Crystal record: CsSb2 (Fd-3m)

CsSb2 was derived from KBi2 (Fd-3m) by replacing Bi by Sb, then replacing K by Cs.

How was it computed?
PBEsol: plane-wave DFT (VASP), gave the structure
PET-OMAD-S: machine-learned potential, relaxed for itself
r2SCAN: meta-GGA DFT (VASP), relaxed for itself

Computing times, on virtual CPUs of a shared Intel Xeon server
Method | k-points | One run
PBEsol (VASP) | 7×7×7 | 44 s on 1 CPU
r2SCAN (VASP) | 7×7×7 | 6 min on 1 CPU
PET-OMAD-S | n/a | under 1 s on 1 CPU
One run is the wall time to compute the 6-atom cell from scratch, at fixed geometry with those k-points, plus any analysis of its bands, orbitals and charges, which differs between methods.

A machine-learned potential finds that this structure, once disturbed, distorts and gains at least 11 meV per atom. PBEsol: This metal's phonons change too much with the k-mesh or smearing to give. The density of states is a broadened average over interpolated bands, and can be 20% or more from the value at the Fermi level itself.

Where are the atoms?
{"space_group": "Fd-3m (No. 227, origin choice 1)", "abc_angstrom": [9.311, 9.311, 9.311], "angles": [90, 90, 90], "sites": [["Cs", "8b", 0, 0, 0.5], ["Sb", "16c", 0.125, 0.125, 0.125]]}

What does the calculation predict?
Property | Method and value
Formation energy (eV/atom) | PBEsol gives −0.263, PET-OMAD-S gives −0.331, r2SCAN gives −0.275
Volume per atom (Å³) | PBEsol gives 33.63, PET-OMAD-S gives 32.82, r2SCAN gives 35.42
Bulk modulus (GPa) | PBEsol gives 34, PET-OMAD-S gives 37, r2SCAN gives 32
Density of states at E_F (states/eV per atom) | PBEsol gives 0.92, r2SCAN gives 0.89

It has no band gap in PBEsol, and the states at the Fermi level are mainly Sb p. With 9×9×9 k-points in place of 7×7×7, PBEsol gives a formation energy of −0.285 eV/atom and a density of states at E_F of 0.62 states/eV per atom.

What is known of its stability?
At 0 K, PBEsol finds it unstable, with imaginary vibration at the zone centre (down to 55i cm⁻¹).